Relaxed structures: TaC

Films of TaC with (110) faces were cut to different thicknesses. Each has the bulk's composition, and bare surfaces. The in-plane lattice was held at the bulk's, and all atoms relaxed.

The (110) surface of TaC (F-43m), 5.1 Å film, relaxed in PBEsol (VASP):
6
Lattice="4.7944 0 0 0 3.3901 0 0 0 16.3902" pbc="T T F"
C 1.212 0 6.404
Ta 2.219 1.695 6.798
Ta 0.18 0 8.195
C 3.743 1.695 8.195
Ta 2.219 1.695 9.593
C 1.212 0 9.987

The (110) surface of TaC (F-43m), 8.5 Å film, relaxed in PBEsol (VASP):
10
Lattice="4.7944 0 0 0 3.3901 0 0 0 19.7805" pbc="T T F"
C 1.178 0 6.439
Ta 2.211 1.695 6.73
Ta 0.091 0 8.182
C 3.651 1.695 8.168
C 1.271 0 9.89
Ta 2.446 1.695 9.89
Ta 0.091 0 11.599
C 3.651 1.695 11.613
Ta 2.211 1.695 13.05
C 1.178 0 13.341

The (110) surface of TaC (F-43m), 11.9 Å film, relaxed in PBEsol (VASP):
14
Lattice="4.7944 0 0 0 3.3901 0 0 0 23.1707" pbc="T T F"
C 1.176 0 6.44
Ta 2.214 1.695 6.721
Ta 0.098 0 8.188
C 3.652 1.695 8.162
C 1.232 0 9.938
Ta 2.423 1.695 9.858
Ta 4.779 0 11.585
C 3.594 1.695 11.585
C 1.232 0 13.233
Ta 2.423 1.695 13.313
Ta 0.098 0 14.983
C 3.652 1.695 15.009
Ta 2.214 1.695 16.45
C 1.176 0 16.731

The (110) surface of TaC (F-43m), 15.3 Å film, relaxed in PBEsol (VASP):
18
Lattice="4.7944 0 0 0 3.3901 0 0 0 26.5609" pbc="T T F"
C 1.178 0 6.44
Ta 2.216 1.695 6.73
Ta 0.107 0 8.191
C 3.663 1.695 8.159
Ta 2.424 1.695 9.85
C 1.238 0 9.947
Ta 4.78 0 11.583
C 3.586 1.695 11.587
C 1.182 0 13.28
Ta 2.386 1.695 13.28
Ta 4.78 0 14.978
C 3.586 1.695 14.974
C 1.238 0 16.614
Ta 2.424 1.695 16.711
Ta 0.107 0 18.369
C 3.663 1.695 18.402
Ta 2.216 1.695 19.831
C 1.178 0 20.121
